Crystal record: Ca3PTaO7 (I4mm)

This crystal was modelled from Ca3SbVO7 (I4mm; itself made from Sr3Ru2O7 by substitution) by replacing Sb by Bi, then replacing V by Ta, then replacing Bi by P.

VASP relaxed the cell in PBE+D3(BJ), with PBE PAW potentials (O, P, Ca_sv, Ta_pv), a 520 eV cutoff, Gaussian smearing of 0.1 eV.

Computing times, on virtual CPUs of a shared server
Method | k-points | One run
PBE+D3(BJ) (VASP) | 7×7×7 | 4.3 min on 1 CPU
One run is the wall time to compute the 12-atom cell from scratch, at fixed geometry with those k-points, plus any analysis of its bands, orbitals and charges, which differs between methods.

An atom moved by 1.5 Å as the cell relaxed, so its bonds may not be those that it was built with. The cell's proportions changed by 26% as it relaxed. A machine-learned potential finds that this structure, once disturbed, distorts and gains at least 180 meV per atom. The density of states is a broadened average over interpolated bands, and can be 20% or more from the value at the Fermi level itself. The formation energy's elemental references include orthorhombic P.

The crystal is tetragonal (I4mm). Its primitive cell in fractional coordinates:
a, b, c = 3.907, 3.907, 10.779 Å; α, β, γ = 100.44°, 79.56°, 90°
O 0.8828 0.6172 0.2343
O 0.3828 0.1172 0.2343
O 0.1097 0.3903 0.7805
O 0.6097 0.8903 0.7805
O 0.7913 0.2087 0.4175
O 0.9852 0.0148 0.0296
O 0.1974 0.8026 0.6053
Ca 0.5336 0.4664 0.9328
Ca 0.687 0.313 0.626
Ca 0.3077 0.6923 0.3847
Ta 0.8945 0.1055 0.211
P 0.1183 0.8817 0.7633

Method | Formation energy (eV/atom) | Volume per atom (Å³) | Density of states within 0.4 eV of E_F (states/eV per atom)
PBE+D3(BJ) | −2.633 | 13.26 | 0.06

It has no band gap in PBE+D3(BJ), and the states at the Fermi level are mainly Ta d and O p.